Relaxed structures: YAlS3

The crystal structure of YAlS3 at 2.5 GPa was changed from Pm-3m to P63/mmc or R-3c. The composition was held, and the atoms and the lattice relaxed at 2.5 GPa within each structure's symmetry.

YAlS3 (Pm-3m), at 2.5 GPa, relaxed in r2SCAN (VASP):
{"group": "Pm-3m", "cell": {"a": 4.565}, "sites": [["Al", "1a", 0, 0, 0], ["S", "3d", 0, 0, 0.5], ["Y", "1b", 0.5, 0.5, 0.5]]}

YAlS3 (Pm-3m), at 2.5 GPa, relaxed in PW91 (GPAW):
{"group": "Pm-3m", "cell": {"a": 4.582}, "sites": [["Al", "1a", 0, 0, 0], ["S", "3d", 0, 0, 0.5], ["Y", "1b", 0.5, 0.5, 0.5]]}

YAlS3 (Pm-3m), at 2.5 GPa, relaxed in LDA (CP2K):
{"group": "Pm-3m", "cell": {"a": 4.499}, "sites": [["Al", "1a", 0, 0, 0], ["S", "3d", 0, 0, 0.5], ["Y", "1b", 0.5, 0.5, 0.5]]}

YAlS3 (P63/mmc), at 2.5 GPa, relaxed in r2SCAN (VASP):
{"group": "P6_3/mmc", "cell": {"a": 4.039, "c": 15.101}, "sites": [["Al", "2c", "1/3", "2/3", 0.25], ["S", "2b", 0, 0, 0.25], ["S", "4f", "1/3", "2/3", 0.0923], ["Y", "2a", 0, 0, 0]]}

YAlS3 (P63/mmc), at 2.5 GPa, relaxed in PBEsol (Quantum ESPRESSO):
{"group": "P6_3/mmc", "cell": {"a": 4.033, "c": 14.862}, "sites": [["Al", "2c", "1/3", "2/3", 0.25], ["S", "2b", 0, 0, 0.25], ["S", "4f", "1/3", "2/3", 0.0913], ["Y", "2a", 0, 0, 0]]}

YAlS3 (P63/mmc), at 2.5 GPa, relaxed in LDA (CP2K):
{"group": "P6_3/mmc", "cell": {"a": 3.999, "c": 14.73}, "sites": [["Al", "2c", "1/3", "2/3", 0.25], ["S", "2b", 0, 0, 0.25], ["S", "4f", "1/3", "2/3", 0.0912], ["Y", "2a", 0, 0, 0]]}

YAlS3 (R-3c), at 2.5 GPa, relaxed in r2SCAN (VASP):
{"group": "R-3c", "cell": {"a": 6.604, "c": 15.036}, "sites": [["Al", "6b", 0, 0, 0], ["S", "18e", 0, 0.4018, 0.75], ["Y", "6a", 0, 0, 0.25]]}

YAlS3 (R-3c), at 2.5 GPa, relaxed in PBEsol (Quantum ESPRESSO):
{"group": "R-3c", "cell": {"a": 6.59, "c": 14.734}, "sites": [["Al", "6b", 0, 0, 0], ["S", "18e", 0, 0.4005, 0.75], ["Y", "6a", 0, 0, 0.25]]}

YAlS3 (R-3c), at 2.5 GPa, relaxed in PW91 (GPAW):
{"group": "R-3c", "cell": {"a": 6.634, "c": 15.027}, "sites": [["Al", "6b", 0, 0, 0], ["S", "18e", 0, 0.3999, 0.75], ["Y", "6a", 0, 0, 0.25]]}

YAlS3 (R-3c), at 2.5 GPa, relaxed in LDA (CP2K):
{"group": "R-3c", "cell": {"a": 6.545, "c": 14.56}, "sites": [["Al", "6b", 0, 0, 0], ["S", "18e", 0, 0.3998, 0.75], ["Y", "6a", 0, 0, 0.25]]}
